Hf4CuGaC2 (P-6m2)

Hf4CuGaC2 was built from Ti4CuGaC2 (P-6m2) by replacing Ti by Hf.

r2SCAN: meta-GGA DFT (our DFT code), gave the structure
HSE06: hybrid DFT (our DFT code), at the r2SCAN geometry
PBEsol: plane-wave DFT (our DFT code), relaxed for itself
SevenNet-0: machine-learned potential, relaxed for itself

Computing times, on virtual CPUs of a shared AMD EPYC server
Method | k-points | One run
r2SCAN (our DFT code) | 15×15×3 | 1.7 min on 1 CPU
r2SCAN (GPAW) | 15×15×3 | not given
PBEsol (our DFT code) | 15×15×3 | 61 s on 1 CPU
rMS-RPBEl (VASP) | 15×15×3 | not given
SCAN (GPAW) | 15×15×3 | not given
HSE06 (our DFT code) | 12×12×3 | 1.7 min on 8 CPUs
HSE12 (our DFT code) | 12×12×3 | 91 s on 8 CPUs
SevenNet-0 | n/a | under 1 s on 1 CPU
One run is the wall time to compute the 8-atom cell from scratch, at fixed geometry with those k-points, plus any analysis of its bands, orbitals and charges, which differs between methods.

The formation energy's elemental references include diamond-cubic C. HSE06 tends to make a metal's bands too wide and its moments too large, so a GGA is often nearer to measurement. The density of states is a broadened average over interpolated bands, and can be 20% or more from the value at the Fermi level itself.

{"space_group": "P-6m2 (No. 187)", "abc_angstrom": [3.268, 3.268, 13.636], "angles": [90, 90, 120], "sites": [["C", "2h", 0.3333, 0.6667, 0.2458], ["Hf", "2i", 0.6667, 0.3333, 0.3362], ["Hf", "2g", 0, 0, 0.149], ["Cu", "1e", 0.6667, 0.3333, 0], ["Ga", "1b", 0, 0, 0.5]]}

At 0 K, PBEsol finds an imaginary vibration in a supercell of 400 atoms, which may only come from too few k-points.

Property | r2SCAN | HSE06 | PBEsol | SevenNet-0
Formation energy (eV/atom) | −0.688 | n/a | −0.631 | −0.675
Volume per atom (Å³) | 15.76 | n/a | 15.46 | 16.23
Bulk modulus (GPa) | n/a | n/a | 151 | 128
Density of states at E_F (states/eV per atom) | 0.47 | 0.39 | 0.50 | n/a
Shear modulus (GPa) | n/a | n/a | 42 | 54
Highest phonon at Γ (cm⁻¹) | n/a | n/a | 579 | 514

It has no band gap in r2SCAN, and the states at the Fermi level are mainly Hf d. It has none in HSE06 or HSE12 either.